Crystal record: Au5Ag2In3 (C2/c)

The starting structure is a calculated one from the Alexandria database (agm005605770).

Method
Our DFT code relaxed the cell in r2SCAN, with our DFT code's soft PAW datasets, plane waves to 500 eV, Gaussian smearing of 0.1 eV. That geometry also served for the hybrid HISS (our DFT code). A copy was also relaxed with PBEsol (our DFT code) and the machine-learned potential MACE-MPA-0.

Computing times, on virtual CPUs of a shared AMD EPYC server
Method | k-points | One run
r2SCAN (our DFT code) | 4×4×6 | 2.4 min on 4 CPUs
r2SCAN (VASP) | 4×4×6 | not given
PBEsol (our DFT code) | 4×4×6 | 1.7 min on 2 CPUs
r2SCAN+SOC (our DFT code) | 4×4×6 | 3.6 min on 12 CPUs
HSE06 (our DFT code) | 4×4×6 | 3.1 min on 16 CPUs
HISS (our DFT code) | 4×4×6 | 2 min on 16 CPUs
MACE-MPA-0 | n/a | under 1 s on 1 CPU
One run is the wall time to compute the 20-atom cell from scratch, at fixed geometry with those k-points, plus any analysis of its bands, orbitals and charges, which differs between methods.

HISS tends to make a metal's bands too wide and its moments too large, so a GGA is often nearer to measurement. HISS is a doubly range-separated hybrid on PBE, with exact exchange only at middle range. The density of states is a broadened average over interpolated bands, and can be 20% or more from the value at the Fermi level itself.

Structure
{"space_group": "C2/c (No. 15)", "abc_angstrom": [10.008, 15.171, 5.163], "angles": [90, 94.04, 90], "sites": [["Ag", "8f", 0.1239, 0.212, 0.6091], ["In", "4e", 0, 0.5794, 0.25], ["In", "8f", 0.1669, 0.1176, 0.1357], ["Au", "4e", 0, 0.0377, 0.75], ["Au", "8f", 0.1147, 0.2989, 0.1073], ["Au", "8f", 0.2959, 0.0509, 0.6078]]}

Properties
Property | Method and value
Formation energy (eV/atom) | r2SCAN gives −0.135, PBEsol gives −0.113, MACE-MPA-0 gives −0.113
Volume per atom (Å³) | r2SCAN gives 19.55, PBEsol gives 18.87, MACE-MPA-0 gives 20.21
Bulk modulus (GPa) | PBEsol gives 102, MACE-MPA-0 gives 74
Density of states within 0.4 eV of E_F (states/eV per atom) | r2SCAN gives 0.29, PBEsol gives 0.30, HISS gives 0.24
Highest phonon at Γ (cm⁻¹) | PBEsol gives 160, MACE-MPA-0 gives 139

It has no band gap in r2SCAN. It has none in HSE06 or HISS either.

Stability
At 0 K, PBEsol finds no imaginary vibration at the zone centre.